Relaxed structures: SrCuBi

In SrCuBi, one Bi atom in 8 was replaced by Sn, Sb or Te. All runs used one cell of 24 atoms, in which the atoms and the lattice relaxed.

SrCuBi (P-6m2), relaxed in SG4 (VASP):
{"group": "P-6m2", "cell": {"a": 4.539, "c": 4.589}, "sites": [["Bi", "1f", "2/3", "1/3", 0.5], ["Cu", "1d", "1/3", "2/3", 0.5], ["Sr", "1a", 0, 0, 0]]}

SrCuBi (P-6m2), relaxed in PBEsol+SOC (our DFT code):
{"group": "P-6m2", "cell": {"a": 4.535, "c": 4.572}, "sites": [["Bi", "1f", "2/3", "1/3", 0.5], ["Cu", "1d", "1/3", "2/3", 0.5], ["Sr", "1a", 0, 0, 0]]}

SrCuBi (P-6m2), relaxed in r2SCAN+rVV10+SOC (our DFT code):
{"group": "P-6m2", "cell": {"a": 4.555, "c": 4.591}, "sites": [["Bi", "1f", "2/3", "1/3", 0.5], ["Cu", "1d", "1/3", "2/3", 0.5], ["Sr", "1a", 0, 0, 0]]}

Sn substituting for Bi in SrCuBi (P-6m2), 1 in 8, relaxed in r2SCAN (our DFT code):
{"group": "P-6m2", "cell": {"a": 9.115, "c": 9.34}, "sites": [["Bi", "1b", 0, 0, 0.5], ["Bi", "3j", 0.5011, 0.0022, 0], ["Bi", "3k", 0.0004, 0.5002, 0.5], ["Cu", "1c", "1/3", "2/3", 0], ["Cu", "1d", "1/3", "2/3", 0.5], ["Cu", "3j", 0.3228, 0.1614, 0], ["Cu", "3k", 0.3338, 0.1669, 0.5], ["Sn", "1a", 0, 0, 0], ["Sr", "2i", "2/3", "1/3", 0.25], ["Sr", "6n", 0.1646, 0.3292, 0.2483]]}

Sn substituting for Bi in SrCuBi (P-6m2), 1 in 8, relaxed in PBEsol (VASP):
{"group": "P-6m2", "cell": {"a": 9.041, "c": 9.205}, "sites": [["Bi", "1b", 0, 0, 0.5], ["Bi", "3j", 0.5012, 0.0023, 0], ["Bi", "3k", 0.0004, 0.5002, 0.5], ["Cu", "1c", "1/3", "2/3", 0], ["Cu", "1d", "1/3", "2/3", 0.5], ["Cu", "3j", 0.3235, 0.1618, 0], ["Cu", "3k", 0.3338, 0.1669, 0.5], ["Sn", "1a", 0, 0, 0], ["Sr", "2i", "2/3", "1/3", 0.2499], ["Sr", "6n", 0.1649, 0.3298, 0.2482]]}

Sn substituting for Bi in SrCuBi (P-6m2), 1 in 8, relaxed in SG4 (VASP):
{"group": "P-6m2", "cell": {"a": 9.053, "c": 9.199}, "sites": [["Bi", "1b", 0, 0, 0.5], ["Bi", "3j", 0.5012, 0.0023, 0], ["Bi", "3k", 0.0003, 0.5002, 0.5], ["Cu", "1c", "1/3", "2/3", 0], ["Cu", "1d", "1/3", "2/3", 0.5], ["Cu", "3j", 0.3239, 0.1619, 0], ["Cu", "3k", 0.3337, 0.1669, 0.5], ["Sn", "1a", 0, 0, 0], ["Sr", "2i", "2/3", "1/3", 0.2499], ["Sr", "6n", 0.1652, 0.3305, 0.2482]]}

Sn substituting for Bi in SrCuBi (P-6m2), 1 in 8, relaxed in PBEsol+SOC (our DFT code):
{"group": "P-6m2", "cell": {"a": 9.039, "c": 9.172}, "sites": [["Bi", "1b", 0, 0, 0.5], ["Bi", "3j", 0.5012, 0.0025, 0], ["Bi", "3k", 0.0004, 0.5002, 0.5], ["Cu", "1c", "1/3", "2/3", 0], ["Cu", "1d", "1/3", "2/3", 0.5], ["Cu", "3j", 0.3231, 0.1616, 0], ["Cu", "3k", 0.3339, 0.1669, 0.5], ["Sn", "1a", 0, 0, 0], ["Sr", "2i", "2/3", "1/3", 0.25], ["Sr", "6n", 0.1651, 0.3302, 0.2481]]}

Sn substituting for Bi in SrCuBi (P-6m2), 1 in 8, relaxed in r2SCAN+rVV10+SOC (our DFT code):
{"group": "P-6m2", "cell": {"a": 9.076, "c": 9.228}, "sites": [["Bi", "1b", 0, 0, 0.5], ["Bi", "3j", 0.5011, 0.0022, 0], ["Bi", "3k", 0.0002, 0.5001, 0.5], ["Cu", "1c", "1/3", "2/3", 0], ["Cu", "1d", "1/3", "2/3", 0.5], ["Cu", "3j", 0.3226, 0.1613, 0], ["Cu", "3k", 0.3338, 0.1669, 0.5], ["Sn", "1a", 0, 0, 0], ["Sr", "2i", "2/3", "1/3", 0.2499], ["Sr", "6n", 0.1649, 0.3298, 0.2486]]}

Sn substituting for Bi in SrCuBi (P-6m2), 1 in 8, relaxed in HSE06 (our DFT code):
{"group": "P-6m2", "cell": {"a": 9.182, "c": 9.322}, "sites": [["Bi", "1b", 0, 0, 0.5], ["Bi", "3j", 0.501, 0.002, 0], ["Bi", "3k", 0.0002, 0.5001, 0.5], ["Cu", "1c", "1/3", "2/3", 0], ["Cu", "1d", "1/3", "2/3", 0.5], ["Cu", "3j", 0.3234, 0.1617, 0], ["Cu", "3k", 0.3337, 0.1669, 0.5], ["Sn", "1a", 0, 0, 0], ["Sr", "2i", "2/3", "1/3", 0.2503], ["Sr", "6n", 0.1645, 0.3291, 0.2491]]}

Sb substituting for Bi in SrCuBi (P-6m2), 1 in 8, relaxed in r2SCAN (our DFT code):
{"group": "P-6m2", "cell": {"a": 9.128, "c": 9.263}, "sites": [["Bi", "1b", 0, 0, 0.5], ["Bi", "3j", 0.5008, 0.0016, 0], ["Bi", "3k", 0.0004, 0.5002, 0.5], ["Cu", "1c", "1/3", "2/3", 0], ["Cu", "1d", "1/3", "2/3", 0.5], ["Cu", "3j", 0.3249, 0.1624, 0], ["Cu", "3k", 0.3335, 0.1667, 0.5], ["Sb", "1a", 0, 0, 0], ["Sr", "2i", "2/3", "1/3", 0.2502], ["Sr", "6n", 0.166, 0.332, 0.2484]]}

Sb substituting for Bi in SrCuBi (P-6m2), 1 in 8, relaxed in PBEsol (VASP):
{"group": "P-6m2", "cell": {"a": 9.045, "c": 9.155}, "sites": [["Bi", "1b", 0, 0, 0.5], ["Bi", "3j", 0.5009, 0.0017, 0], ["Bi", "3k", 0.0005, 0.5002, 0.5], ["Cu", "1c", "1/3", "2/3", 0], ["Cu", "1d", "1/3", "2/3", 0.5], ["Cu", "3j", 0.325, 0.1625, 0], ["Cu", "3k", 0.3335, 0.1668, 0.5], ["Sb", "1a", 0, 0, 0], ["Sr", "2i", "2/3", "1/3", 0.2501], ["Sr", "6n", 0.1659, 0.3318, 0.2481]]}

Sb substituting for Bi in SrCuBi (P-6m2), 1 in 8, relaxed in SG4 (VASP):
{"group": "P-6m2", "cell": {"a": 9.048, "c": 9.168}, "sites": [["Bi", "1b", 0, 0, 0.5], ["Bi", "3j", 0.5009, 0.0018, 0], ["Bi", "3k", 0.0005, 0.5003, 0.5], ["Cu", "1c", "1/3", "2/3", 0], ["Cu", "1d", "1/3", "2/3", 0.5], ["Cu", "3j", 0.3251, 0.1625, 0], ["Cu", "3k", 0.3335, 0.1668, 0.5], ["Sb", "1a", 0, 0, 0], ["Sr", "2i", "2/3", "1/3", 0.25], ["Sr", "6n", 0.1658, 0.3316, 0.248]]}

Sb substituting for Bi in SrCuBi (P-6m2), 1 in 8, relaxed in PBEsol+SOC (our DFT code):
{"group": "P-6m2", "cell": {"a": 9.038, "c": 9.134}, "sites": [["Bi", "1b", 0, 0, 0.5], ["Bi", "3j", 0.5009, 0.0019, 0], ["Bi", "3k", 0.0005, 0.5003, 0.5], ["Cu", "1c", "1/3", "2/3", 0], ["Cu", "1d", "1/3", "2/3", 0.5], ["Cu", "3j", 0.3247, 0.1624, 0], ["Cu", "3k", 0.3335, 0.1668, 0.5], ["Sb", "1a", 0, 0, 0], ["Sr", "2i", "2/3", "1/3", 0.2501], ["Sr", "6n", 0.1658, 0.3316, 0.2481]]}

Sb substituting for Bi in SrCuBi (P-6m2), 1 in 8, relaxed in r2SCAN+rVV10+SOC (our DFT code):
{"group": "P-6m2", "cell": {"a": 9.081, "c": 9.174}, "sites": [["Bi", "1b", 0, 0, 0.5], ["Bi", "3j", 0.5008, 0.0017, 0], ["Bi", "3k", 0.0004, 0.5002, 0.5], ["Cu", "1c", "1/3", "2/3", 0], ["Cu", "1d", "1/3", "2/3", 0.5], ["Cu", "3j", 0.3249, 0.1625, 0], ["Cu", "3k", 0.3335, 0.1667, 0.5], ["Sb", "1a", 0, 0, 0], ["Sr", "2i", "2/3", "1/3", 0.2503], ["Sr", "6n", 0.166, 0.3319, 0.2486]]}

Sb substituting for Bi in SrCuBi (P-6m2), 1 in 8, relaxed in HSE06 (our DFT code):
{"group": "P-6m2", "cell": {"a": 9.194, "c": 9.243}, "sites": [["Bi", "1b", 0, 0, 0.5], ["Bi", "3j", 0.5008, 0.0015, 0], ["Bi", "3k", 0.0003, 0.5002, 0.5], ["Cu", "1c", "1/3", "2/3", 0], ["Cu", "1d", "1/3", "2/3", 0.5], ["Cu", "3j", 0.3253, 0.1626, 0], ["Cu", "3k", 0.3335, 0.1668, 0.5], ["Sb", "1a", 0, 0, 0], ["Sr", "2i", "2/3", "1/3", 0.2501], ["Sr", "6n", 0.166, 0.3321, 0.2486]]}

Te substituting for Bi in SrCuBi (P-6m2), 1 in 8, relaxed in r2SCAN (our DFT code):
{"group": "P-6m2", "cell": {"a": 9.126, "c": 9.264}, "sites": [["Bi", "1b", 0, 0, 0.5], ["Bi", "3j", 0.0012, 0.5006, 0], ["Bi", "3k", 0.5002, 0.0003, 0.5], ["Cu", "1c", "1/3", "2/3", 0], ["Cu", "1d", "1/3", "2/3", 0.5], ["Cu", "3j", 0.333, 0.1665, 0], ["Cu", "3k", 0.3331, 0.1665, 0.5], ["Sr", "2i", "2/3", "1/3", 0.2521], ["Sr", "6n", 0.1684, 0.3367, 0.2533], ["Te", "1a", 0, 0, 0]]}

Te substituting for Bi in SrCuBi (P-6m2), 1 in 8, relaxed in PBEsol (VASP):
{"group": "P-6m2", "cell": {"a": 9.052, "c": 9.13}, "sites": [["Bi", "1b", 0, 0, 0.5], ["Bi", "3j", 0.0007, 0.5004, 0], ["Bi", "3k", 0.5001, 0.0002, 0.5], ["Cu", "1c", "1/3", "2/3", 0], ["Cu", "1d", "1/3", "2/3", 0.5], ["Cu", "3j", 0.3314, 0.1657, 0], ["Cu", "3k", 0.3331, 0.1666, 0.5], ["Sr", "2i", "2/3", "1/3", 0.2519], ["Sr", "6n", 0.1682, 0.3365, 0.2527], ["Te", "1a", 0, 0, 0]]}

Te substituting for Bi in SrCuBi (P-6m2), 1 in 8, relaxed in SG4 (VASP):
{"group": "P-6m2", "cell": {"a": 9.058, "c": 9.13}, "sites": [["Bi", "1b", 0, 0, 0.5], ["Bi", "3j", 0.0006, 0.5003, 0], ["Bi", "3k", 0.5001, 0.0002, 0.5], ["Cu", "1c", "1/3", "2/3", 0], ["Cu", "1d", "1/3", "2/3", 0.5], ["Cu", "3j", 0.3311, 0.1655, 0], ["Cu", "3k", 0.3331, 0.1666, 0.5], ["Sr", "2i", "2/3", "1/3", 0.252], ["Sr", "6n", 0.1681, 0.3362, 0.2524], ["Te", "1a", 0, 0, 0]]}

Te substituting for Bi in SrCuBi (P-6m2), 1 in 8, relaxed in PBEsol+SOC (our DFT code):
{"group": "P-6m2", "cell": {"a": 9.051, "c": 9.099}, "sites": [["Bi", "1b", 0, 0, 0.5], ["Bi", "3j", 0.0006, 0.5003, 0], ["Bi", "3k", 0.5001, 0.0003, 0.5], ["Cu", "1c", "1/3", "2/3", 0], ["Cu", "1d", "1/3", "2/3", 0.5], ["Cu", "3j", 0.331, 0.1655, 0], ["Cu", "3k", 0.3331, 0.1665, 0.5], ["Sr", "2i", "2/3", "1/3", 0.2525], ["Sr", "6n", 0.1682, 0.3364, 0.2532], ["Te", "1a", 0, 0, 0]]}

Te substituting for Bi in SrCuBi (P-6m2), 1 in 8, relaxed in r2SCAN+rVV10+SOC (our DFT code):
{"group": "P-6m2", "cell": {"a": 9.085, "c": 9.156}, "sites": [["Bi", "1b", 0, 0, 0.5], ["Bi", "3j", 0.001, 0.5005, 0], ["Bi", "3k", 0.5002, 0.0003, 0.5], ["Cu", "1c", "1/3", "2/3", 0], ["Cu", "1d", "1/3", "2/3", 0.5], ["Cu", "3j", 0.3324, 0.1662, 0], ["Cu", "3k", 0.3331, 0.1665, 0.5], ["Sr", "2i", "2/3", "1/3", 0.2521], ["Sr", "6n", 0.1682, 0.3365, 0.2532], ["Te", "1a", 0, 0, 0]]}

Te substituting for Bi in SrCuBi (P-6m2), 1 in 8, relaxed in HSE06 (our DFT code):
{"group": "P-6m2", "cell": {"a": 9.197, "c": 9.246}, "sites": [["Bi", "1b", 0, 0, 0.5], ["Bi", "3j", 0.0013, 0.5006, 0], ["Bi", "3k", 0.5002, 0.0004, 0.5], ["Cu", "1c", "1/3", "2/3", 0], ["Cu", "1d", "1/3", "2/3", 0.5], ["Cu", "3j", 0.3337, 0.1669, 0], ["Cu", "3k", 0.3331, 0.1665, 0.5], ["Sr", "2i", "2/3", "1/3", 0.2525], ["Sr", "6n", 0.1688, 0.3376, 0.2543], ["Te", "1a", 0, 0, 0]]}
